Relaxed structures: Sn3Ge3Si6N16

In Sn3Ge3Si6N16, every Sn atom was replaced by Zr or Hf. Each began in the structure of Sn3Ge3Si6N16, and the atoms and the lattice relaxed within its symmetry.

Zr3Ge3Si6N16 (P1), relaxed in PBEsol (VASP):
28
Lattice="0.1791 -4.0221 -6.9883 0.2321 -4.1414 6.9984 -6.0719 0.0375 -0.0094" pbc="T T T"
Ge -2.788 -4.499 -5.224
N -4.521 -5.117 -4.615
N -3.005 -2.769 -4.593
Zr -4.817 -2.786 -3.572
Si -4.648 -5.674 -2.884
N -3.156 -6.273 -2.339
N -5.074 -4.191 -2.11
N -4.502 -1.368 -2.107
Si -2.992 -1.456 -1.213
Si -4.685 -3.74 -0.478
N -2.995 -3.028 -0.394
Zr -2.944 -6.411 -0.319
N -1.219 -5.361 -0.239
N -2.936 -0.245 -0.023
N -5.578 -8.083 0.067
N -4.48 -5.25 0.327
N 0.002 -2.839 0.282
Si -1.559 -3.779 0.435
Ge 0.126 -6.321 0.555
Si 0.03 -1.321 1.202
N -1.947 -4.228 2.071
N -1.412 -1.349 2.189
N -0.115 -6.404 2.368
Si -1.593 -5.725 2.861
Zr -1.744 -2.844 3.562
N 0.133 -2.967 4.352
N -1.447 -5.258 4.606
Ge -5.785 -4.502 5.246

Hf3Ge3Si6N16 (P1), relaxed in PBEsol (VASP):
28
Lattice="0.1689 -4.0183 -6.9817 0.2232 -4.1295 6.9873 -6.0506 0.0244 -0.01" pbc="T T T"
N -5.821 -3.96 -6.927
Ge -2.798 -4.49 -5.222
N -4.524 -5.106 -4.61
N -3.005 -2.771 -4.564
Hf -4.798 -2.798 -3.558
Si -4.642 -5.676 -2.883
N -3.147 -6.281 -2.35
N -5.061 -4.19 -2.113
N -4.497 -1.378 -2.122
Si -2.993 -1.453 -1.215
Si -4.671 -3.749 -0.479
Hf -2.929 -6.404 -0.356
N -2.991 -3.023 -0.393
N -1.227 -5.362 -0.227
N -2.949 -0.236 -0.029
N -4.453 -5.268 0.306
N -0.001 -2.843 0.289
Si -1.563 -3.778 0.439
Ge 0.127 -6.315 0.561
Si 0.021 -1.322 1.203
N -1.949 -4.217 2.076
N -1.422 -1.356 2.189
N -0.111 -6.39 2.375
Si -1.595 -5.716 2.859
Hf -1.736 -2.843 3.54
N 0.117 -2.951 4.337
N -1.458 -5.237 4.599
Ge -5.782 -4.5 5.232
